Relaxed structures: Au4Cu

Films of Au4Cu with (100) faces were cut to different thicknesses. Each has the bulk's composition, and bare surfaces. Indices refer to the conventional cell of the ordered crystal (I4/m). On the cubic axes of the simpler crystal in which Cu and Au aren't told apart, (100) is of the type {310}. The in-plane lattice was held at the bulk's, and all atoms relaxed.

The (100) surface of Au4Cu (I4/m), 6.4 Å film, relaxed in PBEsol:
10
Lattice="6.4173 0 0 0 3.8894 0 0 0 18.8565" pbc="T T F"
Au 5.914 1.945 6.641
Au 1.436 0 7.207
Cu 3.177 1.945 7.938
Au 4.957 0 8.323
Au 0.617 1.945 9.138
Au 2.592 0 9.719
Au 4.669 1.945 10.533
Cu 0.032 0 10.919
Au 1.772 1.945 11.649
Au 3.712 0 12.215

The (100) surface of Au4Cu (I4/m), 9.6 Å film, relaxed in PBEsol:
15
Lattice="6.4173 0 0 0 3.8894 0 0 0 22.0643" pbc="T T F"
Au 6 1.945 6.658
Au 1.476 0 7.235
Cu 3.168 1.945 7.954
Au 4.948 0 8.245
Au 0.646 1.945 9.195
Au 2.582 0 9.774
Au 4.572 1.945 10.331
Cu 0 0 11.032
Au 1.845 1.945 11.733
Au 3.835 0 12.29
Au 5.771 1.945 12.87
Au 1.469 0 13.82
Cu 3.25 1.945 14.11
Au 4.942 0 14.83
Au 0.417 1.945 15.406

The (100) surface of Au4Cu (I4/m), 12.8 Å film, relaxed in PBEsol:
20
Lattice="6.4173 0 0 0 3.8894 0 0 0 25.272" pbc="T T F"
Au 6.006 1.945 6.642
Au 1.484 0 7.212
Cu 3.16 1.945 7.958
Au 4.941 0 8.229
Au 0.63 1.945 9.185
Au 2.586 0 9.767
Au 4.572 1.945 10.35
Cu 6.414 0 11.055
Au 1.893 1.945 11.679
Au 3.86 0 12.351
Au 5.766 1.945 12.921
Au 1.316 0 13.593
Cu 3.212 1.945 14.217
Au 5.054 0 14.922
Au 0.623 1.945 15.505
Au 2.578 0 16.087
Au 4.685 1.945 17.043
Cu 0.048 0 17.314
Au 1.725 1.945 18.06
Au 3.62 0 18.63
